Tetragonal Li2Pd3Zn from first principles

This crystal was built from Mg2Pd3Zn (P4/mmm) by replacing Mg by Li.

Method
The geometry is from r2SCAN (500 eV cutoff) under symmetry constraints. Values from the hybrid HSE06, PBEsol and the machine-learned potential MACE-MPA-0 follow a separate relaxation.

Computing times, on virtual CPUs of a shared AMD EPYC server
Method | k-points | One run
r2SCAN | 12×12×4 | 57 s on 1 CPU
PBEsol | 12×12×4 | 24 s on 1 CPU
r2SCAN+SOC | 12×12×4 | 85 s on 1 CPU
HSE06 | 10×10×3 | 61 s on 2 CPUs
MACE-MPA-0 | n/a | under 1 s on 1 CPU
One run is the wall time to compute the 6-atom cell from scratch, at fixed geometry with those k-points, plus any analysis of its bands, orbitals and charges, which differs between methods.

HSE06 tends to make a metal's bands too wide and its moments too large, so a GGA is often nearer to measurement. The density of states is a broadened average over interpolated bands, and can be 20% or more from the value at the Fermi level itself.

Properties
Property | r2SCAN | HSE06 | PBEsol | MACE-MPA-0
Formation energy (eV/atom) | −0.499 | −0.629 | −0.468 | −0.500
Volume per atom (Å³) | 13.29 | 13.50 | 13.04 | 13.87
Bulk modulus (GPa) | n/a | 91 | 105 | 79
Density of states at E_F (states/eV per atom) | 0.19 | 0.17 | 0.20 | n/a
Shear modulus (GPa) | n/a | 47 | 48 | 36
Debye temperature from elasticity (K) | n/a | 335 | 337 | 294
Highest phonon at Γ (cm⁻¹) | 438 | 428 | 450 | 386

It has no band gap in r2SCAN, and the states at the Fermi level are mainly Li s, Pd d and Pd s. It has none in HSE06 either.

Stability
At 0 K, r2SCAN finds no imaginary vibration at the zone centre.

Structure
The crystal is tetragonal (P4/mmm). Its primitive cell in POSCAR format:
Li2Pd3Zn
1.0
2.9879 0 0
0 2.9879 0
0 0 8.9311
Li Zn Pd
2 1 3
Direct
0 0 0.1612
0 0 0.8388
0 0 0.5
0.5 0.5 0
0.5 0.5 0.3312
0.5 0.5 0.6688